Computed properties of Mg2Hg2STe3 (Pmm2)

This crystal was built from Mg2Cd2STe3 (Pmm2; itself made from Cd4SeTe3 by substitution) by replacing Cd by Hg.

How was it computed?
r2SCAN: meta-GGA DFT (VASP), gave the structure
HSE06@PBE: hybrid DFT (GPAW), at the r2SCAN geometry
PBEsol: plane-wave DFT (VASP), relaxed for itself

Computing times, on virtual CPUs of a shared Intel Xeon server
Method | k-points | One run
r2SCAN (VASP) | 5×3×4 | not given
PBEsol (VASP) | 5×3×4 | not given
r2SCAN+D3(BJ) (VASP) | 5×3×4 | not given
HSE06@PBE (GPAW) | 3×2×2 | 1.8 min on 2 CPUs
One run is the wall time to compute the 8-atom cell from scratch, at fixed geometry with those k-points, plus any analysis of its bands, orbitals and charges, which differs between methods.

Spin-orbit coupling is left out of the properties listed below, though the crystal holds Hg and Te. The formation energy's elemental references include the S8 molecule.

Where are the atoms?
The crystal is orthorhombic (Pmm2). Its primitive cell in JSON:
{"lattice_angstrom": [[4.5251, 0.0, 0.0], [0.0, 9.0663, 0.0], [0.0, 0.0, 6.1948]], "species": ["Mg", "Mg", "S", "Hg", "Hg", "Te", "Te", "Te"], "fractional": [[0.5, 0.776, 0.5194], [0.5, 0.224, 0.5194], [0.5, 0.0, 0.7388], [0.0, 0.0, 0.9721], [0.0, 0.5, 0.0041], [0.0, 0.7589, 0.2578], [0.5, 0.5, 0.7306], [0.0, 0.2411, 0.2578]]}

What does the calculation predict?
Property | Method and value
Band gap (eV) | r2SCAN gives 0.77, HSE06@PBE gives 1.14, PBEsol gives 0.36
Formation energy (eV/atom) | r2SCAN gives −0.670, PBEsol gives −0.531
Volume per atom (Å³) | r2SCAN gives 31.77, PBEsol gives 31.18
Harmonic-mean electron mass (m_e) | r2SCAN gives 0.109, PBEsol gives 0.065

In r2SCAN the gap is direct; the valence edge is mainly Te p; the conduction edge is mainly Hg s and Te s.

What is known of its stability?
At 0 K, the machine-learned potential PET-OMat-S finds no imaginary vibration in a supercell of 32 atoms.